Orthorhombic Pt10TlInAsP from first principles

Pt10TlInAsP was built from Pt10Tl2AsP (Pmmm; itself made from Pt5ZnP by substitution) by replacing 50% of the Tl by In in an ordered pattern.

PBEsol: plane-wave DFT (VASP), gave the structure
PET-OMat-S: machine-learned potential, relaxed for itself

Computing times, on virtual CPUs of a shared server
Method | k-points | One run
PBEsol (VASP) | 8×4×4 | 4.5 min on 2 CPUs
LAK (VASP) | 8×4×4 | 3 min on 12 CPUs
PET-OMat-S | n/a | under 1 s on 1 CPU
One run is the wall time to compute the 14-atom cell from scratch, at fixed geometry with those k-points, plus any analysis of its bands, orbitals and charges, which differs between methods.

The density of states is a broadened average over interpolated bands, and can be 20% or more from the value at the Fermi level itself. The formation energy's elemental references include orthorhombic P.

{"space_group": "Pmm2 (No. 25)", "abc_angstrom": [3.981, 7.063, 7.971], "angles": [90, 90, 90], "sites": [["P", "1b", 0, 0.5, 0.4991], ["As", "1b", 0, 0.5, 0.9999], ["Pt", "2h", 0.5, 0.2872, 0.0022], ["Pt", "2g", 0, 0.2937, 0.2556], ["Pt", "1a", 0, 0, 0.0055], ["Pt", "2h", 0.5, 0.3005, 0.4979], ["Pt", "2g", 0, 0.2961, 0.7435], ["Pt", "1a", 0, 0, 0.4961], ["In", "1c", 0.5, 0, 0.2526], ["Tl", "1c", 0.5, 0, 0.7482]]}

At 0 K, PET-OMat-S finds no imaginary vibration in a supercell of 28 atoms.

Formation energy (eV/atom): PBEsol gives −0.304, PET-OMat-S gives −0.290
Volume per atom (Å³): PBEsol gives 16.01, PET-OMat-S gives 16.66
Bulk modulus (GPa): PET-OMat-S gives 184
Density of states within 0.4 eV of E_F (states/eV per atom): PBEsol gives 0.24

It has no band gap in PBEsol, and the states at the Fermi level are mainly Pt d.